Orthorhombic Ba2InAlO5 from first principles

Ba2InAlO5 was derived from Ba2InGaO5 (Ima2) by replacing Ga by Al.

PBEsol: plane-wave DFT (our DFT code), gave the structure
HSE06: hybrid DFT (our DFT code), at the PBEsol geometry
rMS-RPBEl: meta-GGA DFT (VASP), relaxed for itself

Computing times, on virtual CPUs of a shared AMD EPYC server
Method | k-points | One run
PBEsol (our DFT code) | 4×4×4 | 37 s on 1 CPU
rMS-RPBEl (VASP) | 4×4×4 | not given
r2SCAN (our DFT code) | 4×4×4 | 28 s on 1 CPU
HSE06 (our DFT code) | 2×2×2 | 44 s on 1 CPU
One run is the wall time to compute the 18-atom cell from scratch, at fixed geometry with those k-points, plus any analysis of its bands, orbitals and charges, which differs between methods.

rMS-RPBEl is a regularised meta-GGA “made simple”, meant for molecules on metals. rMS-RPBEl typically makes a semiconductor's gap 0.8 eV too narrow.

The crystal is orthorhombic (Imma). Its primitive cell in extended XYZ format, in Å:
18
Lattice="0 0 5.8395 0 6.109 0 -7.6171 3.0545 2.9198" pbc="T T T"
O -3.809 1.527 7.271
O -3.809 7.636 4.351
O -7.451 7.636 7.271
O -0.166 1.527 4.351
O -0.166 1.527 1.431
O -7.451 7.636 4.351
O -5.334 3.446 5.811
O -2.283 5.718 2.891
O -2.283 3.446 5.811
O -5.334 5.718 2.891
Al -3.809 6.586 2.891
Al -3.809 2.577 5.811
In 0 0 2.891
In 0 3.054 5.811
Ba -5.796 3.135 2.891
Ba -1.821 6.029 5.811
Ba -1.821 3.135 2.891
Ba -5.796 6.029 5.811

Al has 4 O at 1.76 to 1.80 Å; In has 6 O at 2.12 to 2.32 Å.

At 0 K, PBEsol finds no imaginary vibration at the zone centre.

Property | Method and value
Band gap (eV) | PBEsol gives 1.86, HSE06 gives 3.33, rMS-RPBEl gives 1.98
Formation energy (eV/atom) | PBEsol gives −2.600, rMS-RPBEl gives −2.411
Volume per atom (Å³) | PBEsol gives 15.10, rMS-RPBEl gives 15.79
Mean static permittivity | PBEsol gives 16.7
Bulk modulus (GPa) | PBEsol gives 111
Harmonic-mean electron mass (m_e) | PBEsol gives 0.286

In PBEsol the gap is direct; the valence edge is mainly O p.